Relaxed structures: CaNb2O6

Films of CaNb2O6 with (010) faces were cut to different thicknesses. Each has the bulk's composition, and bare surfaces. Indices refer to the conventional cell of the ordered crystal (C2/m). The in-plane lattice was held at the bulk's, and all atoms relaxed.

CaNb2O6 (C2/m), relaxed in HSE06:
{"group": "C2/m", "cell": {"a": 9.978, "b": 3.811, "c": 7.245, "beta": 115.86}, "sites": [["Ca", "2a", 0, 0, 0], ["Nb", "4i", 0.1797, 0, 0.6284], ["O", "4i", 0.0196, 0, 0.6881], ["O", "4i", 0.1632, 0.5, 0.1245], ["O", "4i", 0.2005, 0.5, 0.567]]}

CaNb2O6 (C2/m), relaxed in r2SCAN+D3(BJ)-ATM:
{"group": "C2/m", "cell": {"a": 9.966, "b": 3.81, "c": 7.199, "beta": 115.88}, "sites": [["Ca", "2a", 0, 0, 0], ["Nb", "4i", 0.18, 0, 0.6312], ["O", "4i", 0.0176, 0, 0.6888], ["O", "4i", 0.1623, 0.5, 0.1175], ["O", "4i", 0.2006, 0.5, 0.5682]]}

The (010) surface of CaNb2O6 (C2/m), 3.8 Å film, relaxed in HSE06:
18
Lattice="9.4308 -0.0263 0 -2.2019 6.9022 0 0 0 14.9033" pbc="T T F"
O 1.655 0.009 6.071
O 5.574 6.867 6.071
O 6.426 2.537 6.464
O 0.803 4.339 6.464
O 4.173 1.154 6.579
O 3.056 5.722 6.579
Nb 6.198 0.481 6.705
Nb 1.031 6.395 6.705
Ca 3.614 3.438 7.325
Ca 0 0 7.578
Nb 6.848 2.931 8.198
Nb 0.381 3.945 8.198
O -0.559 2.284 8.324
O 7.788 4.592 8.324
O 6.62 0.875 8.44
O 0.609 6.001 8.44
O 1.96 3.429 8.832
O 5.269 3.447 8.832

The (010) surface of CaNb2O6 (C2/m), 3.8 Å film, relaxed in PBEsol:
18
Lattice="9.3801 0.0001 0 -2.1709 6.8706 0 0 0 14.9033" pbc="T T F"
O 1.619 0.011 6.059
O 5.59 6.86 6.059
O 6.388 2.553 6.455
O 0.821 4.317 6.455
O 4.146 1.176 6.573
O 3.063 5.695 6.573
Nb 6.168 0.497 6.703
Nb 1.041 6.374 6.703
Ca 3.605 3.435 7.325
Ca 0 0 7.578
Nb 6.817 2.939 8.201
Nb 0.393 3.932 8.201
O -0.542 2.259 8.331
O 7.751 4.611 8.331
O 6.597 0.882 8.448
O 0.612 5.989 8.448
O 1.986 3.425 8.844
O 5.223 3.446 8.844

The (010) surface of CaNb2O6 (C2/m), 3.8 Å film, relaxed in r2SCAN:
18
Lattice="9.4379 -0.0108 0 -2.1923 6.8886 0 0 0 14.9033" pbc="T T F"
O 1.629 0.036 6.092
O 5.617 6.842 6.092
O 6.443 2.544 6.449
O 0.803 4.334 6.449
O 4.177 1.17 6.567
O 3.069 5.707 6.567
Nb 6.213 0.48 6.706
Nb 1.032 6.398 6.706
Ca 3.623 3.439 7.273
Ca 0 0 7.63
Nb 6.847 2.948 8.198
Nb 0.398 3.929 8.198
O -0.554 2.269 8.337
O 7.8 4.609 8.337
O 6.618 0.884 8.455
O 0.628 5.993 8.455
O 1.994 3.403 8.811
O 5.252 3.475 8.811

The (010) surface of CaNb2O6 (C2/m), 3.8 Å film, relaxed in r2SCAN+D3(BJ)-ATM:
18
Lattice="9.408 -0.002 0 -2.179 6.8608 0 0 0 14.9033" pbc="T T F"
O 1.616 0.033 6.08
O 5.614 6.825 6.08
O 6.42 2.552 6.456
O 0.809 4.306 6.456
O 4.162 1.174 6.552
O 3.068 5.685 6.552
Nb 6.197 0.485 6.695
Nb 1.032 6.374 6.695
Ca 3.615 3.429 7.267
Ca 0 0 7.636
Nb 6.825 2.942 8.208
Nb 0.404 3.916 8.208
O 6.602 0.875 8.448
O -0.547 2.256 8.351
O 7.776 4.603 8.351
O 0.627 5.984 8.448
O 1.999 3.396 8.823
O 5.23 3.463 8.823

The (010) surface of CaNb2O6 (C2/m), 5.7 Å film, relaxed in HSE06:
27
Lattice="9.4308 -0.0263 0 -2.2019 6.9022 0 0 0 16.8065" pbc="T T F"
O 4.192 1.156 6.02
O 3.037 5.72 6.02
O 1.527 0.165 6.349
O 5.702 6.711 6.349
Nb 6.255 0.334 6.548
Nb 0.974 6.542 6.548
Ca 3.614 3.438 6.647
O 6.517 2.312 6.728
O 0.712 4.564 6.728
Ca 0 0 8.403
O 6.083 0.138 8.403
O -0.602 2.245 8.403
O 2.218 3.002 8.403
Nb 6.727 3.162 8.403
Nb 0.502 3.714 8.403
O 5.011 3.874 8.403
O 7.831 4.631 8.403
O 1.146 6.738 8.403
O 6.517 2.312 10.079
O 0.712 4.564 10.079
Ca 3.614 3.438 10.159
Nb 6.255 0.334 10.259
Nb 0.974 6.542 10.259
O 1.527 0.165 10.457
O 5.702 6.711 10.457
O 4.192 1.156 10.787
O 3.037 5.72 10.787

The (010) surface of CaNb2O6 (C2/m), 5.7 Å film, relaxed in PBEsol:
27
Lattice="9.3801 0.0001 0 -2.1709 6.8706 0 0 0 16.8065" pbc="T T F"
O 4.168 1.175 6.007
O 3.042 5.695 6.007
O 1.489 0.187 6.407
O 5.72 6.684 6.407
Nb 6.222 0.355 6.549
Nb 0.988 6.516 6.549
O 6.492 2.336 6.701
Ca 3.605 3.435 6.657
O 0.717 4.535 6.701
Ca 0 0 8.403
O 6.004 0.184 8.403
O -0.602 2.23 8.403
O 2.234 2.993 8.403
Nb 6.706 3.159 8.403
Nb 0.504 3.712 8.403
O 4.976 3.878 8.403
O 7.812 4.641 8.403
O 1.205 6.687 8.403
O 6.492 2.336 10.106
Ca 3.605 3.435 10.149
O 0.717 4.535 10.106
Nb 6.222 0.355 10.257
Nb 0.988 6.516 10.257
O 1.489 0.187 10.4
O 5.72 6.684 10.4
O 4.168 1.175 10.799
O 3.042 5.695 10.799

The (010) surface of CaNb2O6 (C2/m), 5.7 Å film, relaxed in r2SCAN:
27
Lattice="9.4379 -0.0108 0 -2.1923 6.8886 0 0 0 16.8065" pbc="T T F"
O 4.182 1.167 6.007
O 3.064 5.711 6.007
O 1.506 0.179 6.4
O 5.74 6.699 6.4
Nb 6.266 0.349 6.544
Nb 0.98 6.529 6.544
Ca 3.623 3.439 6.642
O 6.518 2.34 6.703
O 0.727 4.538 6.703
Ca 0 0 8.403
O 6.046 0.189 8.403
O -0.608 2.235 8.403
O 2.238 2.979 8.403
Nb 6.732 3.175 8.403
Nb 0.513 3.702 8.403
O 5.007 3.899 8.403
O 7.854 4.643 8.403
O 1.199 6.689 8.403
O 6.518 2.34 10.103
O 0.727 4.538 10.103
Ca 3.623 3.439 10.165
Nb 6.266 0.349 10.263
Nb 0.98 6.529 10.263
O 1.506 0.179 10.406
O 5.74 6.699 10.406
O 4.182 1.167 10.8
O 3.064 5.711 10.8

The (010) surface of CaNb2O6 (C2/m), 5.7 Å film, relaxed in r2SCAN+D3(BJ)-ATM:
27
Lattice="9.408 -0.002 0 -2.179 6.8608 0 0 0 16.8065" pbc="T T F"
O 4.166 1.168 6.006
O 3.063 5.691 6.006
O 1.494 0.177 6.396
O 5.735 6.681 6.396
Nb 6.248 0.359 6.543
Nb 0.981 6.5 6.543
Ca 3.615 3.429 6.641
O 6.492 2.35 6.699
O 0.737 4.509 6.699
Ca 0 0 8.403
O 6.031 0.205 8.403
O -0.612 2.222 8.403
O 2.238 2.95 8.403
Nb 6.711 3.177 8.403
Nb 0.519 3.682 8.403
O 4.991 3.909 8.403
O 7.841 4.637 8.403
O 1.198 6.653 8.403
O 6.492 2.35 10.108
O 0.737 4.509 10.108
Ca 3.615 3.429 10.166
Nb 6.248 0.359 10.264
Nb 0.981 6.5 10.264
O 1.494 0.177 10.41
O 5.735 6.681 10.41
O 4.166 1.168 10.8
O 3.063 5.691 10.8

The (010) surface of CaNb2O6 (C2/m), 7.6 Å film, relaxed in HSE06:
36
Lattice="9.4308 -0.0263 0 -2.2019 6.9022 0 0 0 18.7098" pbc="T T F"
O 4.152 1.126 6.28
O 3.077 5.75 6.28
O 1.576 0.116 6.431
O 5.653 6.76 6.431
O 6.497 2.442 6.474
O 0.732 4.434 6.474
Nb 6.225 0.459 6.658
Nb 1.004 6.417 6.658
Ca 3.614 3.438 6.775
Ca 0 0 8.173
O -0.577 2.279 8.217
Nb 6.751 3.09 8.233
Nb 0.478 3.786 8.233
O 7.806 4.597 8.217
O 6.198 0.849 8.493
O 2.16 3.151 8.482
O 5.068 3.725 8.482
O 1.03 6.027 8.493
O 1.454 0.287 10.227
O 6.847 2.563 10.217
O 0.382 4.313 10.217
O 5.775 6.589 10.227
Nb 6.294 0.322 10.476
O 4.191 1.159 10.493
Ca 3.614 3.438 10.537
O 3.038 5.717 10.493
Nb 0.934 6.554 10.476
Ca 0 0 11.935
Nb 6.821 2.953 12.052
Nb 0.408 3.923 12.052
O 6.548 0.97 12.236
O 0.681 5.906 12.236
O 2.039 3.322 12.279
O 5.19 3.554 12.279
O -0.538 2.312 12.43
O 7.766 4.564 12.43

The (010) surface of CaNb2O6 (C2/m), 7.6 Å film, relaxed in PBEsol:
36
Lattice="9.3801 0.0001 0 -2.1709 6.8706 0 0 0 18.7098" pbc="T T F"
O 4.129 1.148 6.27
O 3.08 5.722 6.27
O 1.541 0.131 6.444
O 5.669 6.739 6.444
O 6.463 2.461 6.459
O 0.746 4.409 6.459
Nb 6.191 0.474 6.661
Nb 1.018 6.397 6.661
Ca 3.605 3.435 6.794
Ca 0 0 8.186
O -0.581 2.255 8.216
Nb 6.727 3.096 8.228
Nb 0.482 3.775 8.228
O 7.79 4.616 8.216
O 6.155 0.871 8.498
O 2.177 3.133 8.499
O 5.032 3.737 8.499
O 1.054 6 8.498
O 1.428 0.302 10.211
O 6.83 2.565 10.212
O 0.379 4.306 10.212
O 5.782 6.569 10.211
Nb 6.258 0.34 10.482
O 4.185 1.181 10.494
Ca 3.605 3.435 10.524
O 3.024 5.69 10.494
Nb 0.951 6.531 10.482
Ca 0 0 11.915
Nb 6.793 2.962 12.049
Nb 0.416 3.909 12.049
O 6.522 0.974 12.251
O 2.064 3.304 12.265
O 5.145 3.567 12.265
O 0.687 5.897 12.251
O -0.525 2.287 12.44
O 7.734 4.584 12.44

The (010) surface of CaNb2O6 (C2/m), 7.6 Å film, relaxed in r2SCAN:
36
Lattice="9.4379 -0.0108 0 -2.1923 6.8886 0 0 0 18.7098" pbc="T T F"
O 4.153 1.142 6.267
O 3.092 5.735 6.267
O 1.557 0.139 6.444
O 5.689 6.739 6.444
O 6.503 2.456 6.46
O 0.743 4.422 6.46
Nb 6.238 0.459 6.654
Nb 1.008 6.419 6.654
Ca 3.623 3.439 6.764
Ca 0 0 8.197
O -0.581 2.262 8.214
Nb 6.757 3.107 8.229
Nb 0.489 3.771 8.229
O 7.827 4.616 8.214
O 6.193 0.857 8.495
O 2.183 3.13 8.486
O 5.063 3.748 8.486
O 1.052 6.021 8.495
O 1.44 0.309 10.223
O 6.867 2.571 10.215
O 0.378 4.306 10.215
O 5.806 6.569 10.223
Nb 6.304 0.322 10.481
O 4.204 1.177 10.496
Ca 3.623 3.439 10.513
O 3.041 5.701 10.496
Nb 0.942 6.556 10.481
Ca 0 0 11.946
Nb 6.823 2.969 12.056
Nb 0.423 3.909 12.056
O 6.558 0.972 12.249
O 0.687 5.906 12.249
O 2.066 3.3 12.266
O 5.18 3.578 12.266
O -0.53 2.296 12.443
O 7.776 4.581 12.443

The (010) surface of CaNb2O6 (C2/m), 7.6 Å film, relaxed in r2SCAN+D3(BJ)-ATM:
36
Lattice="9.408 -0.002 0 -2.179 6.8608 0 0 0 18.7098" pbc="T T F"
O 4.139 1.145 6.264
O 3.09 5.714 6.264
O 1.545 0.143 6.44
O 5.685 6.716 6.44
O 6.479 2.462 6.462
O 0.75 4.397 6.462
Nb 6.222 0.464 6.652
Nb 1.008 6.394 6.652
Ca 3.615 3.429 6.764
Ca 0 0 8.204
O -0.582 2.249 8.22
Nb 6.736 3.105 8.233
Nb 0.493 3.754 8.233
O 7.811 4.61 8.22
O 6.177 0.86 8.493
O 2.184 3.107 8.492
O 5.045 3.752 8.492
O 1.052 5.999 8.493
O 1.431 0.323 10.218
O 6.846 2.568 10.217
O 0.383 4.291 10.217
O 5.798 6.536 10.218
Nb 6.287 0.322 10.477
O 4.197 1.181 10.49
Ca 3.615 3.429 10.505
O 3.032 5.678 10.49
Nb 0.942 6.537 10.477
Ca 0 0 11.945
Nb 6.801 2.963 12.058
Nb 0.428 3.896 12.058
O 6.543 0.965 12.248
O 0.686 5.894 12.248
O 2.07 3.286 12.27
O 5.159 3.572 12.27
O -0.524 2.284 12.446
O 7.754 4.574 12.446
